Computed properties of MgPdGa (I4mm)

The starting structure is a calculated one from the Alexandria database (agm001836335).

Method
Structure relaxed by r2SCAN in our DFT code. Relaxed separately: PBEsol (our DFT code).

Computing times, on virtual CPUs of a shared AMD EPYC server
Method | k-points | One run
r2SCAN (our DFT code) | 12×12×12 | 36 s on 1 CPU
r2SCAN (VASP) | 12×12×12 | not given
PBEsol (our DFT code) | 12×12×12 | 32 s on 1 CPU
SCAN+rVV10 (VASP) | 12×12×12 | not given
SCAN (VASP) | 12×12×12 | not given
HSE06 (our DFT code) | 10×10×10 | 77 s on 4 CPUs
HSEsol (our DFT code) | 10×10×10 | 75 s on 4 CPUs
RPA@r2SCAN (VASP) | n/a | not given
One run is the wall time to compute the 3-atom cell from scratch, at fixed geometry with those k-points, plus any analysis of its bands, orbitals and charges, which differs between methods. The RPA's time for a cell covers about twenty starts of its program, on the primitive cell and several k-meshes, which count as one run.

The plasma energy is the unscreened one, from the bands' slopes on the Fermi surface, which was sampled on a fine grid of its own, and not on the k-mesh. It is not the plasmon's energy, which is shifted by transitions between bands. Among metals that have been measured, Drude fits to optical data mostly come within 10% of such values for simple and noble metals. They are up to about 40% lower for transition metals and their compounds, and lower still for strongly correlated ones. The mean over directions is a root mean square. The product ρλ of resistivity and mean free path follows from the Fermi surface alone, which was sampled on a fine grid of its own, and not on the k-mesh. It assumes one mean free path λ for all electrons, and gives neither ρ nor λ by itself. The smaller it is, the less resistivity a thin film's or wire's surfaces add. As a guide to real films it is rough: among metals that have been measured, fits to resistivity against thickness match it for some, and are larger for most, at times tenfold. The mean over directions is a harmonic one.

Structure
data_MgPdGa
_symmetry_space_group_name_H-M 'I4mm'
_symmetry_Int_Tables_number 107
_cell_length_a 3.267
_cell_length_b 3.267
_cell_length_c 8.935
_cell_angle_alpha 90
_cell_angle_beta 90
_cell_angle_gamma 90
loop_
_atom_site_label
_atom_site_fract_x
_atom_site_fract_y
_atom_site_fract_z
Mg1 0 0 0.9992
Ga1 0 0 0.3145
Pd1 0 0 0.6723

Stability
At 0 K, PBEsol finds no imaginary vibration in a supercell of 192 atoms. The RPA's numerical error is about 5 meV per atom in a crystal with a clear gap and 15 in one without, or at times three times that, so it doesn't resolve smaller differences. In RPA@r2SCAN (VASP), at the r2SCAN geometry, this crystal's formation energy from the elements is −0.580 eV/atom.

Properties
Property | r2SCAN | PBEsol
Formation energy (eV/atom) | −0.568 | −0.576
Volume per atom (Å³) | 15.89 | 15.73
Drude plasma energy (mean over directions), in eV | 6.25 | 6.13
Resistivity times mean free path, ρλ (mean over directions), in 10⁻¹⁶ Ω m² | 12.01 | 11.92

It has no band gap in r2SCAN, and the states at the Fermi level are mainly Ga p and Pd d. It has none in HSE06 or HSEsol either.